Relaxed structures: CaCoTeO5

Films of CaCoTeO5 were cut with (010) or (110) faces. Each has the bulk's composition, and bare surfaces. Indices refer to the conventional cell of the ordered crystal (C2/c). The in-plane lattice was held at the bulk's, and all atoms relaxed.

CaCoTeO5 (C2/c), spin-polarized, relaxed in PBEsol:
{"group": "C2/c", "cell": {"a": 6.616, "b": 9.205, "c": 7.411, "beta": 113.79}, "sites": [["Ca", "4e", 0, 0.3335, 0.75], ["Co", "4e", 0, 0.3159, 0.25], ["O", "4e", 0, 0.0777, 0.75], ["O", "8f", 0.1024, 0.1969, 0.0962], ["O", "8f", 0.1895, 0.4519, 0.4251], ["Te", "4a", 0, 0, 0]]}

CaCoTeO5 (C2/c), spin-polarized, relaxed in r2SCAN:
{"group": "C2/c", "cell": {"a": 6.649, "b": 9.271, "c": 7.394, "beta": 114.29}, "sites": [["Ca", "4e", 0, 0.331, 0.75], ["Co", "4e", 0, 0.312, 0.25], ["O", "4e", 0, 0.0722, 0.75], ["O", "8f", 0.0985, 0.1932, 0.0896], ["O", "8f", 0.1966, 0.4546, 0.4204], ["Te", "4a", 0, 0, 0]]}

The (010) surface of CaCoTeO5 (C2/c), 9.2 Å film, spin-polarized, relaxed in HSE06:
32
Lattice="7.4652 -0.2091 0 -2.861 6.2238 0 0 0 21.2268" pbc="T T F"
O 1.847 2.117 6.616
O -0.975 4.002 6.616
Co 5.599 -0.157 6.742
Ca 1.866 -0.052 7.164
O 6.368 1.162 7.58
O 1.969 4.748 7.58
O 4.168 2.955 7.669
Te 2.298 2.918 8.195
Te -1.426 3.201 8.195
O 0.436 3.06 8.9
O 2.569 1.191 8.992
O -1.697 4.929 8.992
O 5.666 2.187 9.913
O 2.671 3.724 9.913
Ca 5.599 -0.157 10.051
Co 1.866 -0.052 10.328
Co 4.168 2.955 10.899
Ca 0.436 3.06 11.176
O 0.369 0.716 11.314
O 0.503 5.403 11.314
O 3.466 1.712 12.235
O 4.871 4.198 12.235
O 5.599 -0.157 12.327
Te 3.737 -0.015 13.031
Te 4.6 5.926 13.031
O 1.866 -0.052 13.558
O -0.333 1.741 13.647
O 1.205 4.379 13.647
Ca 4.168 2.955 14.063
Co 0.436 3.06 14.484
O 4.188 0.786 14.611
O 4.149 5.124 14.611

The (010) surface of CaCoTeO5 (C2/c), 9.2 Å film, spin-polarized, relaxed in PBEsol:
32
Lattice="7.4109 0.0011 0 -2.6694 6.054 0 0 0 21.2268" pbc="T T F"
O 1.854 2.168 6.64
O -0.818 3.887 6.64
Co 5.558 0.001 6.894
Ca 1.853 0 7.129
O 4.223 3.028 7.633
O 6.492 1.216 7.724
O 1.955 4.84 7.724
Te 2.355 2.952 8.228
Te -1.319 3.103 8.228
O 2.696 1.151 8.999
O -1.66 4.904 8.999
O 0.518 3.027 9.051
Ca 5.558 0.001 9.895
O 5.647 2.34 10.003
O 2.8 3.716 10.003
Co 1.853 0 10.211
Co 4.223 3.028 11.016
O 0.43 0.688 11.224
O 0.606 5.367 11.224
Ca 0.518 3.027 11.332
O 5.558 0.001 12.175
O 3.38 1.877 12.227
O 5.067 4.179 12.227
Te 3.722 0.076 12.999
Te 4.725 5.979 12.999
O -0.416 1.812 13.503
O 1.452 4.242 13.503
O 1.853 0 13.594
Ca 4.223 3.028 14.098
Co 0.518 3.027 14.332
O 4.223 0.86 14.587
O 4.224 5.196 14.587

The (010) surface of CaCoTeO5 (C2/c), 9.2 Å film, spin-polarized, relaxed in r2SCAN:
32
Lattice="7.3935 -0.0435 0 -2.6997 6.0764 0 0 0 21.2268" pbc="T T F"
O 1.855 2.167 6.611
O -0.858 3.887 6.611
Co 5.545 -0.033 6.811
Ca 1.848 -0.011 7.125
O 6.446 1.21 7.63
O 4.195 3.006 7.612
O 1.944 4.801 7.63
Te 2.34 2.929 8.204
Te -1.343 3.125 8.204
O 2.669 1.177 8.974
O 0.499 3.027 8.967
O -1.672 4.878 8.974
O 5.649 2.286 9.93
O 2.741 3.725 9.93
Ca 5.545 -0.033 9.971
Co 1.848 -0.011 10.262
Co 4.195 3.006 10.965
O 0.394 0.709 11.296
Ca 0.499 3.027 11.256
O 0.603 5.346 11.296
O 5.545 -0.033 12.26
O 3.375 1.818 12.253
O 5.016 4.193 12.253
Te 3.703 0.065 13.023
Te 4.687 5.946 13.023
O 1.848 -0.011 13.615
O -0.403 1.785 13.596
O 1.4 4.27 13.596
Ca 4.195 3.006 14.101
Co 0.499 3.027 14.416
O 4.189 0.827 14.616
O 4.202 5.184 14.616

The (110) surface of CaCoTeO5 (C2/c), 10.1 Å film, spin-polarized, relaxed in HSE06:
32
Lattice="7.4645 -0.1146 0 -1.4307 5.571 0 0 0 21.6858" pbc="T T F"
O 4.965 3.017 6.561
O 1.273 0.943 6.879
Ca 5.255 5.182 6.965
Co 1.361 5.35 6.986
O 0.616 3.656 7.116
O 4.476 0.456 7.431
Te 4.801 2.222 8.203
O 6.657 1.572 8.252
Te 1.056 2.241 8.272
O 2.915 2.822 8.317
O 5.152 3.953 9.052
O 1.391 0.899 9.57
O 0.833 3.401 9.809
O 4.633 1.366 9.868
Co -0.661 4.646 9.956
Ca 2.935 4.634 9.989
Ca 0.997 1.9 11.697
Co 4.594 1.888 11.73
O -0.701 5.168 11.817
O 3.1 3.133 11.877
O 3.972 0.064 12.116
O 6.245 2.467 12.634
O 1.018 3.712 13.369
Te 2.876 4.293 13.413
O 4.74 4.847 13.433
Te -0.869 4.312 13.483
O 0.888 0.507 14.254
O 3.316 2.878 14.57
Co 2.571 1.184 14.7
Ca 6.142 1.238 14.721
O 4.09 0.02 14.806
O 6.432 3.402 15.125

The (110) surface of CaCoTeO5 (C2/c), 10.1 Å film, spin-polarized, relaxed in PBEsol:
32
Lattice="7.4109 0.0006 0 -1.3347 5.5086 0 0 0 21.6858" pbc="T T F"
O 5.047 2.989 6.517
O 1.468 0.945 6.83
Ca 5.522 5.109 6.946
Co 1.531 5.229 7.063
O 0.613 3.687 7.194
O 4.493 0.405 7.529
O 6.728 1.51 8.246
Te 4.877 2.245 8.203
Te 1.159 2.176 8.314
O 2.988 2.902 8.357
O 5.281 4.02 9.014
O 1.6 0.783 9.6
O 0.848 3.298 9.905
Ca 2.886 4.727 9.927
O 4.734 1.428 9.951
Co -0.565 4.572 9.966
Co 4.571 1.975 11.719
O -0.728 5.119 11.735
Ca 1.12 1.819 11.759
O 3.158 3.249 11.781
O 3.741 0.255 12.086
O 6.136 2.527 12.671
O 1.018 3.645 13.329
Te 2.847 4.371 13.372
O 4.689 5.037 13.44
Te -0.871 4.301 13.482
O 0.848 0.634 14.156
O 3.393 2.86 14.492
Co 2.475 1.318 14.623
Ca 5.895 1.438 14.74
O 3.873 0.093 14.856
O 6.37 3.558 15.169

The (110) surface of CaCoTeO5 (C2/c), 10.1 Å film, spin-polarized, relaxed in r2SCAN:
32
Lattice="7.3935 -0.0239 0 -1.3498 5.5422 0 0 0 21.6858" pbc="T T F"
O 4.997 2.993 6.543
O 1.345 0.97 6.836
Ca 5.395 5.149 6.959
Co 1.459 5.289 7.056
O 0.531 3.701 7.229
O 4.462 0.443 7.491
Te 4.805 2.248 8.212
O 6.653 1.544 8.296
Te 1.094 2.206 8.296
O 2.918 2.896 8.287
O 5.166 3.999 9.037
O 1.541 0.82 9.544
O 4.616 1.43 9.911
O 0.846 3.312 9.877
Co -0.599 4.597 9.945
Ca 2.885 4.714 9.954
Ca 1.09 1.854 11.732
Co 4.574 1.971 11.741
O 3.129 3.256 11.809
O -0.641 5.138 11.775
O 3.784 0.206 12.142
O 6.203 2.545 12.649
O 1.057 3.672 13.399
Te 2.881 4.363 13.39
O 4.716 5 13.389
Te -0.83 4.321 13.474
O 0.863 0.583 14.195
O 3.444 2.867 14.457
Co 2.516 1.279 14.63
Ca 5.973 1.395 14.727
O 3.98 0.055 14.85
O 6.371 3.551 15.143
